TbMn4Co5Ge4 (I4/mcm)

The starting structure is that of LaCo9Si4 (I4/mcm), with La replaced by Tb, the Co on one of its sites replaced by Mn, and Si replaced by Ge.

VASP relaxed the atoms and the lattice in PBE, with PBE PAW potentials (Mn_pv, Co, Ge_d, Tb_3), a 520 eV cutoff, Gaussian smearing of 0.1 eV and 5×5×5 k-points along the computed cell's own vectors. The spins are collinear and spin–orbit coupling is left out, so no moment has an orbital part. An atom's moment is the part within a sphere round it, so the atoms' moments needn't add up to the cell's. In a test, such moments on V to Ni lay typically 0.2 to 0.4 μB from measured ordered moments.

Computing times, on virtual CPUs of a shared Intel Xeon server
Method | k-points | Work | Runs | Total CPU time
PBE (VASP) | 5×5×5 | 1 cell of 28 atoms, relaxed | 2 | 3.8 h
A total includes any relaxation, mostly from another method's geometry, and further runs for band edges, spin states, other properties or references, whose cells and meshes can differ.

The 4f electrons of Tb are frozen in the core, as in Tb³⁺, so no computed moment includes theirs. By Hund's rules the free ion has 9 μB, from spin and orbit together, and a crystal's field can lower that. The PBE formation energy is against the pure elements, each relaxed by the same method, and has no fitted corrections. In a test on known compounds, such values lay typically 0.05 eV per atom from measured enthalpies, and over 0.18 in one case of ten. It doesn't show whether the crystal is stable against other compounds.

Property | Method and value
Net spin moment of the 28-atom cell, without the 4f electrons of Tb | PBE gives 24.40 μB
Formation energy | PBE gives −0.188 eV/atom
Volume | PBE gives 13.51 Å³ per atom

In PBE the state given has parallel spins, and no gap or one of under 0.1 eV. Its spins started with sizes of 4 μB on Mn and 2.5 μB on Co. The crystal was relaxed from a start with parallel spins. No other order was tried, so the true one is left open. The relaxation kept the symmetry of the atoms and their starting spins. Any distortions of under 0.02 Å were then averaged out.

The crystal is tetragonal, I4/mcm (No. 140), with a = 8.029 Å, c = 11.740 Å. These and the sites are of the conventional cell, and the computed one has 28 atoms.

Element | Site | Position | Spin moment in PBE, without the 4f electrons of Tb (μB)
Mn | 16l | 0.1171, 0.3829, 0.1766 | 2.05
Co | 16k | 0.0650, 0.1979, 0 | 1.01
Co | 4d | 0, 1/2, 0 | 0.48
Ge | 16l | 0.3225, 0.1775, 0.1214 | −0.08
Tb | 4a | 0, 0, 1/4 | −0.19